Relaxed structures: AlAs

The outermost plane of As on both faces of a (110) film of AlAs was replaced by N, P or Sb. The film has 12 atoms in its cell. They relaxed, at the in-plane lattice that an earlier step gave it.

A (110) film of AlAs, about 12 Å thick, relaxed in r2SCAN (VASP):
12
Lattice="5.6764 0 0 0 4.0138 0 0 0 23.0354" pbc="T T F"
As 4.32 0 6.282
Al 3.163 2.007 6.972
Al 5.564 0 8.406
As 1.311 2.007 8.53
As 4.181 0 10.474
Al 2.747 2.007 10.551
Al 5.585 0 12.484
As 1.343 2.007 12.561
As 4.149 0 14.505
Al 2.726 2.007 14.63
Al 0.325 0 16.063
As 1.481 2.007 16.753

A (110) film of AlAs, about 12 Å thick, with N for the outermost As, relaxed in r2SCAN (VASP):
12
Lattice="5.6764 0 0 0 4.0138 0 0 0 23.469" pbc="T T F"
N 4.055 0 7.425
Al 3.5 2.007 7.442
Al 5.513 0 8.573
As 1.323 2.007 8.59
As 4.185 0 10.723
Al 2.71 2.007 10.714
As 1.347 2.007 12.746
Al 5.549 0 12.755
As 4.161 0 14.879
Al 2.675 2.007 14.896
Al 0.662 0 16.027
N 1.217 2.007 16.044

A (110) film of AlAs, about 12 Å thick, with P for the outermost As, relaxed in r2SCAN (VASP):
12
Lattice="5.6764 0 0 0 4.0138 0 0 0 23.469" pbc="T T F"
P 4.275 0 6.654
Al 3.209 2.007 7.226
Al 5.565 0 8.623
As 1.312 2.007 8.729
As 4.183 0 10.696
Al 2.744 2.007 10.761
Al 5.582 0 12.708
As 1.344 2.007 12.773
As 4.15 0 14.74
Al 2.727 2.007 14.846
Al 0.37 0 16.243
P 1.437 2.007 16.815

A (110) film of AlAs, about 12 Å thick, with Sb for the outermost As, relaxed in r2SCAN (VASP):
12
Lattice="5.6764 0 0 0 4.0138 0 0 0 23.469" pbc="T T F"
Sb 4.392 0 6.197
Al 3.059 2.007 7.122
Al 5.57 0 8.617
As 1.313 2.007 8.789
As 4.187 0 10.681
Al 2.765 2.007 10.784
Al 5.603 0 12.685
As 1.349 2.007 12.788
As 4.151 0 14.68
Al 2.732 2.007 14.852
Al 0.221 0 16.348
Sb 1.554 2.007 17.272
